Relaxed structures: LuNi2B2C

Films of LuNi2B2C with (100) faces were cut to different thicknesses. Each has the bulk's composition, and bare surfaces. Indices refer to the conventional cell of the ordered crystal (I4/mmm). The in-plane lattice was held at the bulk's, and all atoms relaxed.

The (100) surface of LuNi2B2C (I4/mmm), 3.4 Å film, relaxed in PBEsol (GPAW):
12
Lattice="10.4913 0 0 0 3.4279 0 0 0 14.7156" pbc="T T F"
C 0 1.714 6.336
B 1.468 1.714 6.507
B 9.024 1.714 6.507
Ni 2.555 0 6.565
Ni 7.936 0 6.565
Lu 5.246 1.714 6.893
Lu 0 0 7.823
B 3.778 0 8.208
B 6.713 0 8.208
Ni 2.69 1.714 8.15
Ni 7.801 1.714 8.15
C 5.246 0 8.379

The (100) surface of LuNi2B2C (I4/mmm), 5.1 Å film, relaxed in PBEsol (GPAW):
18
Lattice="10.4913 0 0 0 3.4279 0 0 0 16.4313" pbc="T T F"
C 0 1.714 6.411
Ni 2.554 0 6.542
Ni 7.937 0 6.542
B 1.438 1.714 6.589
Lu 5.246 1.714 6.606
B 9.053 1.714 6.589
Lu 0 0 8.216
B 3.72 0 8.216
C 5.246 0 8.216
B 6.771 0 8.216
Ni 2.64 1.714 8.216
Ni 7.851 1.714 8.216
B 1.438 1.714 9.842
Lu 5.246 1.714 9.826
B 9.053 1.714 9.842
Ni 2.554 0 9.889
Ni 7.937 0 9.889
C 0 1.714 10.02

The (100) surface of LuNi2B2C (I4/mmm), 6.9 Å film, relaxed in PBEsol (GPAW):
24
Lattice="10.4913 0 0 0 3.4279 0 0 0 18.1469" pbc="T T F"
C 0 1.714 6.389
Ni 2.553 0 6.539
Ni 7.938 0 6.539
B 1.447 1.714 6.547
B 9.044 1.714 6.547
Lu 5.246 1.714 6.718
Lu 0 0 8.09
B 3.733 0 8.209
B 6.758 0 8.209
Ni 2.623 1.714 8.209
Ni 7.868 1.714 8.209
C 5.246 0 8.252
Ni 2.623 0 9.938
Ni 7.869 0 9.938
C 0 1.714 9.895
B 1.512 1.714 9.938
B 8.979 1.714 9.938
Lu 5.246 1.714 10.057
Lu 0 0 11.429
B 3.798 0 11.599
B 6.693 0 11.599
Ni 2.692 1.714 11.608
Ni 7.799 1.714 11.608
C 5.246 0 11.758
